Relaxed structures: PbHgSeTe

In PbHgSeTe, every Hg atom was replaced by Mg, Zn or Cd. Each began in the structure of PbHgSeTe, and the atoms and the lattice relaxed within its symmetry.

PbHgSeTe (R3m), unstable to distortion according to a learned potential, relaxed in PBEsol (Quantum ESPRESSO):
{"group": "R3m", "cell": {"a": 4.304, "c": 20.664}, "sites": [["Hg", "3a", 0, 0, 0.7457], ["Pb", "3a", 0, 0, 0.2559], ["Se", "3a", 0, 0, 0.0048], ["Te", "3a", 0, 0, 0.4937]]}

PbZnSeTe (R3m), unstable to distortion according to a learned potential, relaxed in PBEsol (Quantum ESPRESSO) (doubtful):
{"group": "R3m", "cell": {"a": 4.119, "c": 20.563}, "sites": [["Pb", "3a", 0, 0, 0.7444], ["Se", "3a", 0, 0, 0.9872], ["Te", "3a", 0, 0, 0.5141], ["Zn", "3a", 0, 0, 0.2543]]}

PbCdSeTe (R3m), held on the lattice of PbHgSeTe, relaxed in PBEsol (Quantum ESPRESSO):
{"group": "R3m", "cell": {"a": 4.304, "c": 20.664}, "sites": [["Cd", "3a", 0, 0, 0.7441], ["Pb", "3a", 0, 0, 0.2552], ["Se", "3a", 0, 0, 0.0081], ["Te", "3a", 0, 0, 0.4925]]}
